Crystal record: Ca3Au2Cd2Sb4 (P-3m1)

Ca3Au2Cd2Sb4 was derived from Ca3Au2Zn2Sb4 (P-3m1) by replacing Zn by Cd.

The geometry is from r2SCAN (VASP, 450 eV cutoff) under symmetry constraints. Values from PBEsol (VASP), the machine-learned potential MACE-MPA-0 and SG4 (VASP) follow a separate relaxation.

Computing times, on virtual CPUs of a shared AMD EPYC server
Method | k-points | One run
r2SCAN (VASP) | 8×8×2 | not given
r2SCAN (GPAW) | 8×8×2 | 32 min on 8 CPUs
PBEsol (VASP) | 8×8×2 | not given
SG4 (VASP) | 8×8×2 | not given
HSE06 (VASP) | 8×8×2 | not given
MACE-MPA-0 | n/a | under 1 s on 1 CPU
One run is the wall time to compute the 11-atom cell from scratch, at fixed geometry with those k-points, plus any analysis of its bands, orbitals and charges, which differs between methods. HSE06 (VASP) takes its exact exchange from every second k-point along each axis.

SG4 is a GGA for solids, built on the semiclassical atom's expansion to fourth order.

The crystal is trigonal (P-3m1). Its primitive cell in POSCAR format:
Ca3Au2Cd2Sb4
1.0
-2.3312 4.0378 0
-2.3312 -4.0378 0
0 0 15.873
Ca Cd Sb Au
3 2 4 2
Direct
0 0 0
0 0 0.2582
0 0 0.7418
0.3333 0.6667 0.5626
0.6667 0.3333 0.4374
0.3333 0.6667 0.3738
0.6667 0.3333 0.6262
0.3333 0.6667 0.8724
0.6667 0.3333 0.1276
0.3333 0.6667 0.1344
0.6667 0.3333 0.8656

Property | Method and value
Formation energy (eV/atom) | r2SCAN gives −0.770, PBEsol gives −0.655, MACE-MPA-0 gives −0.653, SG4 gives −0.624
Volume per atom (Å³) | r2SCAN gives 27.17, PBEsol gives 26.13, MACE-MPA-0 gives 27.40, SG4 gives 26.02
Bulk modulus (GPa) | MACE-MPA-0 gives 44

It has no band gap in r2SCAN. It has none in HSE06 either.

At 0 K, MACE-MPA-0 finds no imaginary vibration in a supercell of 44 atoms.